Crystal record: Ga7AlP2As6 (R3)

The starting structure is that of GaAs (Pa-3), with 1/8 of the Ga replaced by Al and 1/4 of the As replaced by P in one ordered arrangement.

The geometry is from PBEsol (VASP, 450 eV cutoff) under symmetry constraints. Single-point runs followed with the hybrid HSE06 (VASP). Values from the machine-learned potential PET-OMat-S+D3(BJ) follow a separate relaxation.

Computing times, on virtual CPUs of a shared server
Method | k-points | One run
PBEsol (VASP) | 4×4×4 | 3.9 min on 1 CPU
r2SCAN+D3(BJ) (VASP) | 4×4×4 | 3 min on 4 CPUs
HSE06 (VASP) | 2×2×2 | 6.6 min on 4 CPUs
PET-OMat-S+D3(BJ) | n/a | under 1 s on 1 CPU
One run is the wall time to compute the 16-atom cell from scratch, at fixed geometry with those k-points, plus any analysis of its bands, orbitals and charges, which differs between methods.

The formation energy's elemental references include orthorhombic P.

The crystal is trigonal (R3). Its primitive cell in POSCAR format:
Ga7AlP2As6
1.0
0 -5.5991 3.9643
4.849 2.7996 3.9643
-4.849 2.7996 3.9643
Al P Ga As
1 2 7 6
Direct
0.6601 0.6601 0.6601
0.144 0.144 0.144
0.8569 0.8569 0.8569
0.3405 0.3405 0.3405
0.1469 0.6628 0.8402
0.8402 0.1469 0.6628
0.6628 0.8402 0.1469
0.8532 0.337 0.1589
0.1589 0.8532 0.337
0.337 0.1589 0.8532
0.3585 0.8641 0.6411
0.6411 0.3585 0.8641
0.8641 0.6411 0.3585
0.6418 0.1361 0.3581
0.3581 0.6418 0.1361
0.1361 0.3581 0.6418

Al has 3 As at 2.50 and 1 P at 2.34 Å; Ga has 3 As at 2.42 to 2.50 and 1 P at 2.34 to 2.40 Å.

At 0 K, PET-OMat-S+D3(BJ) finds no imaginary vibration at the zone centre.

Property | PBEsol | HSE06 | PET-OMat-S+D3(BJ)
Band gap (eV) | 0.00 | 0.30 | n/a
Formation energy (eV/atom) | −0.225 | n/a | −0.218
Volume per atom (Å³) | 20.18 | n/a | 20.32
Bulk modulus (GPa) | n/a | n/a | 69

It has no band gap in PBEsol.